Relaxed structures: Na2Zn2O3

Biaxial strain was applied to Na2Zn2O3 in the (100) plane. Positive strain is tensile. The atoms and the rest of the lattice relaxed, so that the only stress is the imposed one.

Na2Zn2O3 (P21/c), -1.2% biaxial strain in the (100) plane, relaxed in r2SCAN (VASP):
{"group": "P2_1/c", "cell": {"a": 5.806, "b": 5.805, "c": 5.852, "beta": 117.24}, "sites": [["Na", "4e", 0.1353, 0.658, 0.8987], ["O", "2a", 0, 0, 0], ["O", "4e", 0.3557, 0.0807, 0.741], ["Zn", "4e", 0.3393, 0.1249, 0.0779]]}

Na2Zn2O3 (P21/c), -1.2% biaxial strain in the (100) plane, relaxed in PBEsol (Quantum ESPRESSO):
{"group": "P2_1/c", "cell": {"a": 5.81, "b": 5.812, "c": 5.873, "beta": 117.21}, "sites": [["Na", "4e", 0.1453, 0.6578, 0.903], ["O", "2a", 0, 0, 0], ["O", "4e", 0.3609, 0.0845, 0.7453], ["Zn", "4e", 0.3377, 0.1252, 0.076]]}

Na2Zn2O3 (P21/c), -2.4% biaxial strain in the (100) plane, relaxed in r2SCAN (VASP):
{"group": "P2_1/c", "cell": {"a": 5.828, "b": 5.735, "c": 5.781, "beta": 116.18}, "sites": [["Na", "4e", 0.1488, 0.662, 0.9003], ["O", "2a", 0, 0, 0], ["O", "4e", 0.361, 0.0761, 0.7402], ["Zn", "4e", 0.3346, 0.1273, 0.0724]]}

Na2Zn2O3 (P21/c), -2.4% biaxial strain in the (100) plane, relaxed in PBEsol (Quantum ESPRESSO):
{"group": "P2_1/c", "cell": {"a": 5.824, "b": 5.742, "c": 5.802, "beta": 116.17}, "sites": [["Na", "4e", 0.1505, 0.6603, 0.9011], ["O", "2a", 0, 0, 0], ["O", "4e", 0.3628, 0.0786, 0.7433], ["Zn", "4e", 0.3348, 0.1276, 0.073]]}

Na2Zn2O3 (P21/c), -3.6% biaxial strain in the (100) plane, relaxed in r2SCAN (VASP):
{"group": "P2_1/c", "cell": {"a": 5.832, "b": 5.664, "c": 5.711, "beta": 114.94}, "sites": [["Na", "4e", 0.1563, 0.665, 0.8973], ["O", "2a", 0, 0, 0], ["O", "4e", 0.3641, 0.0688, 0.7386], ["Zn", "4e", 0.3315, 0.1316, 0.069]]}

Na2Zn2O3 (P21/c), -3.6% biaxial strain in the (100) plane, relaxed in PBEsol (Quantum ESPRESSO):
{"group": "P2_1/c", "cell": {"a": 5.835, "b": 5.671, "c": 5.731, "beta": 114.96}, "sites": [["Na", "4e", 0.1588, 0.664, 0.8986], ["O", "2a", 0, 0, 0], ["O", "4e", 0.3664, 0.0721, 0.7415], ["Zn", "4e", 0.3311, 0.1312, 0.0687]]}

Na2Zn2O3 (P21/c), -3.6% biaxial strain in the (100) plane, other dimensions held, relaxed in r2SCAN (VASP):
{"group": "P2_1/c", "cell": {"a": 5.75, "b": 5.664, "c": 5.71, "beta": 117.24}, "sites": [["Na", "4e", 0.1414, 0.6657, 0.8956], ["O", "2a", 0, 0, 0], ["O", "4e", 0.3512, 0.0702, 0.7359], ["Zn", "4e", 0.3376, 0.13, 0.0759]]}

Na2Zn2O3 (P21/c), -3.6% biaxial strain in the (100) plane, other dimensions held, relaxed in PBEsol (Quantum ESPRESSO):
{"group": "P2_1/c", "cell": {"a": 5.749, "b": 5.671, "c": 5.73, "beta": 117.27}, "sites": [["Na", "4e", 0.1473, 0.666, 0.8967], ["O", "2a", 0, 0, 0], ["O", "4e", 0.3542, 0.0724, 0.7388], ["Zn", "4e", 0.3366, 0.1308, 0.0746]]}
